Fe5Co2Sn (I4/mmm)

This crystal was modelled from Ni5Cu2Sn (I4/mmm) by replacing Cu by Co, then replacing Ni by Fe.

Our DFT code relaxed the cell in r2SCAN, with our DFT code's soft PAW datasets, plane waves to 500 eV, Gaussian smearing of 0.1 eV. A copy was also relaxed with the hybrid HSE06 (our DFT code) and PBEsol (our DFT code).

Computing times, on virtual CPUs of a shared AMD EPYC server
Method | k-points | One run
r2SCAN (our DFT code) | 11×11×11 | 1.9 min on 2 CPUs
PBEsol (our DFT code) | 11×11×11 | 1.8 min on 1 CPU
MS-B86bl (VASP) | 11×11×11 | not given
r2SCAN (our DFT code, second run) | 11×11×11 | 60 s on 2 CPUs
HSE06 (our DFT code) | 9×9×9 | 57 s on 16 CPUs
PBEsol+DMFT (w2dynamics) | 10×10×10 | not given
One run is the wall time to compute the 8-atom cell from scratch, at fixed geometry with those k-points, plus any analysis of its bands, orbitals and charges, which differs between methods. DMFT's k-points and times are for primitive cells, which can have fewer atoms, and one run covers its bands and all the iterations of its loop.

r2SCAN tends to overstate a metal's moments. HSE06 tends to make a metal's bands too wide and its moments too large, so a GGA is often nearer to measurement. The density of states is a broadened average over interpolated bands, and can be 20% or more from the value at the Fermi level itself. Bulk Fe5Co2Sn was computed with parallel spins. At its relaxed geometry under PBEsol, the lower of two antiparallel starts ends about 55 meV per magnetic atom higher, and no other order was tried.

The crystal is tetragonal (I4/mmm). Its primitive cell in fractional coordinates:
a, b, c = 4.024, 4.024, 6.899 Å; α, β, γ = 106.95°, 106.95°, 90°
Fe 0 0 0
Fe 0.8622 0.3622 0.7244
Fe 0.1378 0.6378 0.2756
Fe 0.3622 0.8622 0.7244
Fe 0.6378 0.1378 0.2756
Co 0.7503 0.7503 0.5005
Co 0.2497 0.2497 0.4995
Sn 0.5 0.5 0

At 0 K, PBEsol finds no imaginary vibration at the zone centre.

Property | r2SCAN | HSE06 | PBEsol
Formation energy (eV/atom) | −0.024 | −0.163 | 0.043
Spin moment per atom (μB) | 2.21 | 2.41 | 1.90
Volume per atom (Å³) | 12.72 | 13.30 | 12.02
Bulk modulus (GPa) | 160 | n/a | 182
Density of states at E_F (states/eV per atom) | 0.50 | 0.35 | 0.81

It has no band gap in r2SCAN, and the states at the Fermi level are mainly Fe d. It has none in HSE06 either. LDA in the program VASP disagrees on the density of states at E_F, giving 1.03 states/eV per atom. The hybrid HISS in our DFT code has no result, as its relaxation didn't settle in 14 steps. Dynamical mean-field theory (PBEsol+DMFT in w2dynamics; U = 7.3 eV and J = 0.88 eV on Co d; U = 6.6 eV and J = 0.82 eV on Fe d) describes the paramagnet at 600 K. Such results depend on U and J. The paramagnet is a bad metal, in which d electrons of Fe scatter too strongly to form quasiparticles, so it has no mass enhancement. It has unscreened d moments of up to 2.3 μB.